Relaxed structures: In3Al3P4Sb2

One point defect at a time was put into In3Al3P4Sb2: P vacancy (site 3 of 4); In vacancy (next to 3 P and 1 Sb); Sb interstitial. The perfect cell has 48 atoms. Its lattice was held, and the atoms relaxed.

In3Al3P4Sb2 (P1), relaxed in r2SCAN+D3(BJ):
48
Lattice="-0.0098 8.2756 -6.82 0.0098 8.2756 6.82 10.7941 -2.0689 0.0156" pbc="T T T"
P 5.907 6.206 -5.911
P 2.323 8.276 -5.885
Al 2.578 4.137 -3.507
In 9.675 4.14 -3.477
Al 5.733 6.206 -3.532
Al 2.578 8.275 -3.507
In 9.675 8.278 -3.477
Al 5.733 10.344 -3.532
P 4.787 4.137 -2.706
P 4.787 8.274 -2.706
Sb 8.153 2.071 -2.577
Sb 8.153 6.209 -2.577
Sb 8.153 10.347 -2.577
Sb 1.415 6.206 -2.425
Sb 1.415 10.344 -2.425
In 4.733 -0.001 -0.086
In 4.733 4.137 -0.086
In 4.733 8.275 -0.086
In 4.733 12.412 -0.086
Al 1.258 2.069 0.222
In 8.407 2.069 0.17
Al 1.258 6.207 0.222
In 8.407 6.207 0.17
Al 1.258 10.345 0.222
In 8.407 10.345 0.17
Al 1.258 14.482 0.222
In 8.407 14.483 0.17
P 9.755 0.001 0.823
P 9.755 4.138 0.823
P 9.755 8.276 0.823
P 9.755 12.414 0.823
P 5.917 2.068 0.909
P 2.333 4.138 0.935
P 5.917 6.206 0.909
P 2.333 8.276 0.935
P 5.917 10.344 0.909
P 2.333 12.414 0.935
Al 2.588 4.137 3.313
In 9.685 4.14 3.343
Al 5.743 6.206 3.288
Al 2.588 8.275 3.313
In 9.685 8.278 3.343
Al 5.743 10.344 3.288
P 4.796 4.137 4.114
P 4.796 8.274 4.114
Sb 8.163 6.209 4.243
Sb 1.425 6.206 4.395
Sb 1.425 10.344 4.395

A neutral P vacancy (site 3 of 4) in In3Al3P4Sb2 (P1), 48-atom cell, relaxed in r2SCAN:
47
Lattice="-0.0055 8.3143 -6.8531 0.0056 8.3143 6.8531 10.8492 -2.0785 0.0088" pbc="T T T"
P 5.958 6.233 -6.013
P 2.341 8.317 -5.958
Al 5.772 10.421 -3.66
Al 2.625 4.169 -3.577
Al 5.82 6.242 -3.633
Al 2.606 8.309 -3.575
In 9.688 4.227 -3.373
In 9.719 8.263 -3.385
P 4.851 4.156 -2.85
P 4.832 8.321 -2.847
Sb 8.196 2.034 -2.578
Sb 8.183 10.417 -2.566
Sb 1.438 6.237 -2.429
Sb 1.474 10.402 -2.448
Sb 8.102 6.258 -2.27
In 4.645 4.637 -0.225
In 4.653 7.84 -0.219
In 4.792 0.071 -0.14
In 4.8 12.391 -0.141
Al 1.24 2.095 0.243
In 8.378 2.098 0.213
Al 1.16 6.255 0.245
Al 1.245 10.371 0.214
In 8.409 10.357 0.225
Al 1.243 14.54 0.247
In 8.491 14.546 0.284
In 7.981 6.259 0.742
P 5.853 2.3 0.806
P 9.698 4.214 0.798
P 9.771 8.258 0.796
P 5.875 10.164 0.805
P 9.78 0.028 0.921
P 2.282 4.196 0.933
P 2.297 8.29 0.942
P 9.787 12.441 0.933
P 2.357 12.457 0.895
Al 6.089 6.241 3.247
Al 5.783 10.357 3.192
In 9.823 4.091 3.303
Al 2.653 4.184 3.294
Al 2.65 8.278 3.306
In 9.868 8.366 3.306
P 4.909 4.213 4.022
P 4.905 8.253 4.027
Sb 1.468 6.223 4.444
Sb 8.423 6.241 4.379
Sb 1.525 10.391 4.431

A neutral P vacancy (site 3 of 4) in In3Al3P4Sb2 (P1), 48-atom cell, relaxed in PBEsol:
47
Lattice="-0.008 8.2927 -6.8184 0.008 8.293 6.8187 10.7944 -2.0732 0.0126" pbc="T T T"
P 5.916 6.216 -5.993
P 2.33 8.295 -5.94
Al 2.62 4.159 -3.563
Al 5.795 6.227 -3.614
Al 2.598 8.285 -3.563
Al 5.736 10.394 -3.645
In 9.635 4.215 -3.322
In 9.669 8.246 -3.342
P 4.843 4.145 -2.824
P 4.819 8.298 -2.821
Sb 8.157 2.009 -2.561
Sb 8.14 10.403 -2.543
Sb 1.443 6.22 -2.409
Sb 1.478 10.376 -2.434
Sb 8.058 6.247 -2.226
In 4.628 4.634 -0.222
In 4.638 7.808 -0.216
In 4.777 12.357 -0.152
In 4.769 0.072 -0.15
In 8.324 2.089 0.224
Al 1.237 10.343 0.219
In 8.358 10.335 0.241
Al 1.225 2.089 0.254
Al 1.151 6.241 0.255
Al 1.227 14.501 0.259
In 8.444 14.508 0.298
P 5.808 2.304 0.789
P 9.624 4.217 0.77
In 7.904 6.246 0.761
P 9.702 8.223 0.772
P 5.832 10.126 0.789
P 9.715 0.031 0.935
P 2.275 4.186 0.919
P 2.295 8.269 0.932
P 2.35 12.424 0.881
P 9.723 12.408 0.954
Al 6.069 6.226 3.201
Al 5.75 10.328 3.173
In 9.778 4.083 3.269
Al 2.65 4.178 3.275
Al 2.644 8.253 3.291
In 9.835 8.339 3.275
P 4.902 4.209 4.003
P 4.896 8.225 4.01
Sb 1.459 6.206 4.426
Sb 8.393 6.226 4.363
Sb 1.531 10.365 4.415

A neutral P vacancy (site 3 of 4) in In3Al3P4Sb2 (P1), 48-atom cell, relaxed in r2SCAN+D3(BJ):
47
Lattice="-0.0098 8.2756 -6.82 0.0098 8.2756 6.82 10.7941 -2.0689 0.0156" pbc="T T T"
P 5.915 6.204 -5.985
P 2.324 8.278 -5.932
Al 2.614 4.149 -3.562
Al 5.785 6.214 -3.615
Al 2.593 8.269 -3.561
Al 5.736 10.374 -3.645
In 9.637 4.21 -3.336
In 9.674 8.226 -3.35
P 4.831 4.134 -2.832
P 4.809 8.284 -2.829
Sb 8.151 2.016 -2.558
Sb 8.136 10.374 -2.545
Sb 1.434 6.207 -2.412
Sb 1.475 10.355 -2.431
Sb 8.05 6.233 -2.238
In 4.622 4.628 -0.223
In 4.632 7.787 -0.216
In 4.767 0.073 -0.148
In 4.776 12.33 -0.15
Al 1.231 2.086 0.248
In 8.328 2.087 0.225
Al 1.15 6.228 0.249
Al 1.239 10.32 0.216
In 8.36 10.309 0.238
Al 1.234 14.471 0.252
In 8.445 14.478 0.301
P 5.812 2.299 0.798
P 9.639 4.202 0.792
In 7.921 6.232 0.76
P 9.716 8.213 0.792
P 5.835 10.106 0.798
P 9.727 0.03 0.931
P 2.269 4.177 0.927
P 2.288 8.251 0.937
P 2.346 12.397 0.888
P 9.734 12.381 0.945
Al 6.075 6.213 3.203
Al 5.752 10.306 3.175
In 9.784 4.074 3.289
Al 2.649 4.167 3.276
Al 2.644 8.237 3.29
In 9.833 8.325 3.293
P 4.897 4.201 3.998
P 4.892 8.207 4.004
Sb 1.467 6.193 4.428
Sb 8.385 6.213 4.373
Sb 1.53 10.342 4.417

A neutral In vacancy (next to 3 P and 1 Sb) in In3Al3P4Sb2 (P1), 48-atom cell, relaxed in r2SCAN:
47
Lattice="-0.0055 8.3143 -6.8531 0.0056 8.3143 6.8531 10.8492 -2.0785 0.0088" pbc="T T T"
P 5.982 6.227 -5.991
P 2.339 8.306 -5.94
Al 2.551 4.213 -3.571
Al 5.938 6.213 -3.6
Al 5.8 10.359 -3.597
In 9.448 4.842 -3.523
In 9.581 7.717 -3.529
Al 2.633 8.254 -3.537
P 4.813 4.213 -2.777
P 4.887 8.257 -2.769
Sb 8.239 2.406 -2.695
Sb 8.266 10.083 -2.688
Sb 1.246 6.258 -2.536
Sb 1.377 10.336 -2.531
Sb 8.482 6.234 -0.201
In 4.754 -0.022 -0.125
In 4.748 4.149 -0.145
In 4.783 8.316 -0.145
In 4.749 12.477 -0.13
In 8.464 14.556 0.02
In 8.433 2.085 0.085
Al 1.256 6.258 0.126
Al 1.28 10.367 0.135
In 8.439 10.402 0.095
Al 1.242 2.069 0.192
Al 1.224 14.559 0.2
P 9.776 0.003 0.8
P 9.773 4.207 0.805
P 6.025 6.224 0.845
P 9.787 8.271 0.79
P 9.762 12.488 0.82
P 5.939 2.075 0.856
P 2.325 4.175 0.883
P 2.368 8.299 0.883
P 5.944 10.395 0.865
P 2.318 12.468 0.886
Al 2.583 4.129 3.281
Al 5.796 6.226 3.254
Al 2.601 8.31 3.278
In 9.711 8.472 3.339
Al 5.777 10.423 3.264
In 9.709 4.029 3.352
P 4.83 4.13 4.068
Sb 8.25 6.251 4.13
P 4.836 8.316 4.075
Sb 1.434 6.224 4.376
Sb 1.439 10.402 4.367

A neutral In vacancy (next to 3 P and 1 Sb) in In3Al3P4Sb2 (P1), 48-atom cell, relaxed in PBEsol:
47
Lattice="-0.008 8.2927 -6.8184 0.008 8.293 6.8187 10.7944 -2.0732 0.0126" pbc="T T T"
P 5.956 6.21 -5.951
P 2.33 8.283 -5.912
Al 2.552 4.209 -3.557
Al 5.996 6.196 -3.551
Al 5.757 10.33 -3.572
In 9.371 4.828 -3.491
In 9.512 7.694 -3.486
Al 2.631 8.215 -3.519
P 4.809 4.215 -2.755
Sb 8.196 2.389 -2.675
P 4.884 8.221 -2.746
Sb 8.222 10.067 -2.67
Sb 1.216 6.235 -2.535
Sb 1.367 10.296 -2.527
Sb 8.417 6.229 -0.248
In 4.736 -0.027 -0.117
In 4.722 4.14 -0.146
In 4.758 8.294 -0.145
In 4.73 12.448 -0.122
In 8.418 14.522 0.018
In 8.386 2.079 0.1
Al 1.242 6.244 0.123
Al 1.271 10.34 0.133
In 8.39 10.379 0.106
Al 1.235 2.063 0.205
Al 1.215 14.522 0.212
P 9.715 0 0.818
P 9.704 4.208 0.784
P 5.988 6.208 0.833
P 9.724 8.25 0.775
P 9.699 12.461 0.832
P 5.902 2.07 0.85
P 2.312 4.168 0.872
P 2.356 8.277 0.871
P 5.908 10.366 0.861
P 2.309 12.435 0.874
Al 5.762 6.209 3.238
In 9.663 4.025 3.322
Al 2.57 4.117 3.263
Al 2.591 8.283 3.26
In 9.682 8.456 3.315
Al 5.736 10.395 3.257
P 4.81 4.12 4.061
Sb 8.217 6.244 4.103
P 4.818 8.29 4.069
Sb 1.424 6.205 4.36
Sb 1.45 10.378 4.352

A neutral In vacancy (next to 3 P and 1 Sb) in In3Al3P4Sb2 (P1), 48-atom cell, relaxed in r2SCAN+D3(BJ):
47
Lattice="-0.0098 8.2756 -6.82 0.0098 8.2756 6.82 10.7941 -2.0689 0.0156" pbc="T T T"
P 5.951 6.198 -5.958
P 2.324 8.267 -5.91
Al 2.541 4.198 -3.554
Al 5.948 6.183 -3.572
Al 5.762 10.308 -3.574
In 9.379 4.821 -3.495
In 9.518 7.678 -3.497
Al 2.621 8.208 -3.518
P 4.796 4.201 -2.761
P 4.869 8.21 -2.753
Sb 8.192 2.391 -2.672
Sb 8.219 10.038 -2.666
Sb 1.226 6.225 -2.527
Sb 1.366 10.283 -2.52
Sb 8.435 6.21 -0.213
In 4.731 -0.023 -0.123
In 4.722 4.132 -0.145
In 4.758 8.275 -0.145
In 4.726 12.42 -0.127
In 8.421 14.49 0.022
In 8.388 2.075 0.097
Al 1.247 6.229 0.124
Al 1.274 10.319 0.133
In 8.395 10.356 0.105
Al 1.238 2.06 0.195
Al 1.219 14.491 0.203
P 9.727 0.004 0.807
P 9.717 4.193 0.802
P 5.994 6.195 0.843
P 9.734 8.232 0.789
P 9.712 12.431 0.826
P 5.905 2.066 0.856
P 2.311 4.159 0.879
P 2.354 8.26 0.877
P 5.911 10.345 0.865
P 2.306 12.409 0.882
Al 5.767 6.196 3.242
In 9.663 4.009 3.34
Al 2.57 4.108 3.266
Al 2.59 8.27 3.261
In 9.673 8.437 3.329
Al 5.745 10.374 3.254
P 4.809 4.11 4.054
Sb 8.212 6.226 4.111
P 4.815 8.275 4.06
Sb 1.428 6.194 4.359
Sb 1.443 10.355 4.35

A neutral Sb interstitial in In3Al3P4Sb2 (P1), 48-atom cell, spin-polarized, relaxed in r2SCAN:
49
Lattice="-0.0055 8.3143 -6.8531 0.0056 8.3143 6.8531 10.8492 -2.0785 0.0088" pbc="T T T"
P 2.253 8.408 -5.92
P 4.895 6.155 -5.745
Sb 7.079 7.378 -5.487
Al 2.627 4.119 -3.572
Al 2.628 8.315 -3.55
Al 5.82 10.33 -3.607
In 9.762 4.116 -3.524
In 9.801 8.229 -3.532
Al 5.572 6.189 -3.442
P 4.804 4.068 -2.664
Sb 8.162 6.163 -2.656
P 4.81 8.33 -2.658
Sb 8.257 10.323 -2.666
Sb 8.253 2.012 -2.642
Sb 1.472 6.217 -2.489
Sb 1.473 10.38 -2.452
In 4.572 0.14 -0.186
In 4.731 12.292 -0.174
In 4.814 4.22 -0.053
In 9.068 14.484 -0.05
In 4.784 8.332 -0.047
In 8.479 2.061 0.107
In 8.49 6.206 0.132
In 8.513 10.364 0.087
Al 1.398 2.215 0.195
Al 1.311 6.244 0.172
Al 1.257 10.34 0.193
Al 1.422 14.488 0.215
P 10.02 0.115 0.783
P 9.855 4.13 0.756
P 9.819 8.279 0.771
P 9.997 12.332 0.813
P 5.949 2.119 0.854
P 2.437 4.244 0.937
P 6.012 6.273 0.929
P 2.361 8.303 0.925
P 6.039 10.379 0.913
P 2.354 12.344 0.909
Al 2.649 4.148 3.315
In 9.812 4.072 3.276
Al 5.817 6.198 3.318
Al 2.623 8.299 3.301
In 9.786 8.257 3.294
Al 5.823 10.373 3.297
P 4.874 4.095 4.086
P 4.848 8.289 4.089
Sb 8.292 6.153 4.179
Sb 1.488 6.219 4.406
Sb 1.467 10.38 4.39

A neutral Sb interstitial in In3Al3P4Sb2 (P1), 48-atom cell, spin-polarized, relaxed in PBEsol (doubtful):
49
Lattice="-0.008 8.2927 -6.8184 0.008 8.293 6.8187 10.7944 -2.0732 0.0126" pbc="T T T"
P 2.23 8.4 -5.9
P 4.851 6.173 -5.689
Sb 7.029 7.45 -5.313
Al 2.609 4.108 -3.567
Al 5.803 10.267 -3.594
In 9.735 4.082 -3.529
In 9.792 8.19 -3.497
Al 2.644 8.276 -3.548
Al 5.485 6.133 -3.378
Sb 8.11 6.116 -2.687
Sb 8.236 10.279 -2.661
Sb 8.22 2.001 -2.629
P 4.767 4.012 -2.629
P 4.802 8.293 -2.617
Sb 1.476 6.201 -2.475
Sb 1.504 10.335 -2.43
In 4.527 0.132 -0.216
In 4.733 12.287 -0.177
In 4.794 4.181 -0.039
In 4.745 8.318 -0.031
In 8.948 14.483 -0.017
In 8.449 2.069 0.114
In 8.434 6.218 0.12
In 8.467 10.356 0.091
Al 1.391 2.232 0.198
Al 1.305 6.243 0.179
Al 1.255 10.329 0.203
Al 1.42 14.475 0.222
P 9.797 4.143 0.737
P 9.954 0.118 0.789
P 5.934 2.06 0.835
P 9.761 8.276 0.765
P 9.929 12.331 0.787
P 2.428 4.252 0.935
P 5.972 6.252 0.903
P 2.34 8.295 0.92
P 6.007 10.356 0.895
P 2.359 12.339 0.888
Al 2.644 4.135 3.302
In 9.773 4.06 3.252
Al 5.776 6.161 3.281
In 9.73 8.211 3.28
Al 2.612 8.277 3.283
Al 5.8 10.331 3.27
P 4.87 4.062 4.06
P 4.838 8.253 4.053
Sb 8.232 6.118 4.168
Sb 1.488 6.202 4.388
Sb 1.456 10.352 4.368

A neutral Sb interstitial in In3Al3P4Sb2 (P1), 48-atom cell, spin-polarized, relaxed in r2SCAN+D3(BJ):
49
Lattice="-0.0098 8.2756 -6.82 0.0098 8.2756 6.82 10.7941 -2.0689 0.0156" pbc="T T T"
P 2.235 8.374 -5.891
P 4.852 6.126 -5.715
Sb 7.033 7.353 -5.456
Al 2.611 4.099 -3.557
Al 5.789 10.28 -3.588
In 9.715 4.091 -3.499
In 9.752 8.179 -3.506
Al 2.618 8.277 -3.535
Al 5.538 6.156 -3.422
Sb 8.209 1.996 -2.622
P 4.778 4.045 -2.647
Sb 8.113 6.124 -2.636
P 4.788 8.291 -2.64
Sb 8.214 10.269 -2.648
Sb 1.468 6.189 -2.475
Sb 1.467 10.33 -2.436
In 4.549 0.145 -0.188
In 4.712 12.235 -0.177
In 4.79 4.208 -0.053
In 4.759 8.298 -0.045
In 9.022 14.417 -0.042
In 8.431 2.056 0.115
In 8.444 6.179 0.137
In 8.47 10.32 0.093
Al 1.392 2.21 0.196
Al 1.305 6.218 0.172
Al 1.25 10.291 0.195
Al 1.425 14.423 0.22
P 9.966 0.12 0.786
P 9.804 4.114 0.756
P 9.766 8.242 0.772
P 9.951 12.275 0.815
P 5.916 2.116 0.851
P 2.425 4.23 0.935
P 5.98 6.249 0.928
P 2.349 8.266 0.923
P 6.011 10.334 0.912
P 2.344 12.285 0.903
In 9.77 4.047 3.266
Al 2.636 4.128 3.301
Al 5.785 6.167 3.305
In 9.737 8.208 3.286
Al 2.613 8.261 3.287
Al 5.796 10.325 3.284
P 4.854 4.074 4.067
P 4.83 8.25 4.071
Sb 8.245 6.114 4.168
Sb 1.487 6.191 4.392
Sb 1.461 10.332 4.372
